Relaxed structures: ZrPt2Se3Te3

The amount of In in ZrPt2Se3Te3 was varied, by putting it in place of one Pt atom (6-fold site) in cells of 27 and 18 atoms. In each cell the atoms and the lattice relaxed.

ZrPt2Se3Te3 (Cm), relaxed in rev-vdW-DF2 (VASP):
{"group": "Cm", "cell": {"a": 13.741, "b": 3.832, "c": 8.63, "beta": 102.11}, "sites": [["Pt", "2a", 0.0097, 0, 0.9895], ["Pt", "2a", 0.1787, 0.5, 0.3639], ["Se", "2a", 0.1768, 0.5, 0.6918], ["Se", "2a", 0.3025, 0, 0.341], ["Se", "2a", 0.3829, 0, 0.962], ["Te", "2a", 0.0404, 0, 0.316], ["Te", "2a", 0.147, 0.5, 0.0296], ["Te", "2a", 0.4639, 0.5, 0.6683], ["Zr", "2a", 0.2979, 0, 0.6379]]}

In substituting for Pt (6-fold site) in ZrPt2Se3Te3 (Cm), 16.7% In, relaxed in rev-vdW-DF2 (VASP):
27
Lattice="-1.8452 0 8.4676 6.8617 5.8064 0.155 -6.8617 5.8064 -0.155" pbc="T T T"
Pt -0.149 3.895 0.076
Pt -0.149 7.718 0.076
In 6.803 5.806 0.261
Se 1.638 2.088 0.407
Se 1.538 5.806 0.367
Se 1.638 9.524 0.407
Se -3.025 5.806 2.575
Se 3.869 3.884 2.704
Se 3.869 7.729 2.704
Te -0.116 3.882 2.81
Te -0.116 7.731 2.81
Te -6.953 5.806 2.867
Zr -4.746 3.837 2.994
Zr -4.746 7.776 2.994
Zr 2.094 5.806 3.13
Pt -3.636 5.806 5.348
Se -5.373 3.863 5.488
Pt 3.221 3.855 5.469
Se -5.373 7.75 5.488
Pt 3.221 7.758 5.469
Se 1.484 5.806 5.635
Te 5.028 5.806 5.724
Te -1.831 3.881 5.765
Te -1.831 7.732 5.765
Te -3.922 2.081 8.133
Te -3.922 9.532 8.133
Te -3.799 5.806 8.168

In substituting for Pt (6-fold site) in ZrPt2Se3Te3 (Cm), 25% In, relaxed in rev-vdW-DF2 (VASP):
18
Lattice="-6.8565 1.94 -0.1568 0.0126 7.8022 -0.0186 1.8558 3.9242 -8.5382" pbc="T T T"
In -4.971 5.865 -8.599
Pt 1.734 7.828 -8.523
Se -3.326 7.99 -8.268
Se -3.308 11.531 -8.299
Se -1.246 5.863 -5.869
Te -5.165 9.758 -5.928
Se -1.216 9.746 -5.827
Te -5.189 5.857 -5.664
Zr -2.964 3.904 -5.525
Zr -2.978 7.81 -5.492
Pt -1.77 5.851 -3.195
Pt -1.742 9.767 -3.18
Se -3.543 3.884 -3.021
Se -3.503 7.838 -2.972
Te 0.103 7.802 -2.958
Te 0.048 3.912 -2.751
Te -1.997 5.741 -0.45
Te -2.009 2.073 -0.428
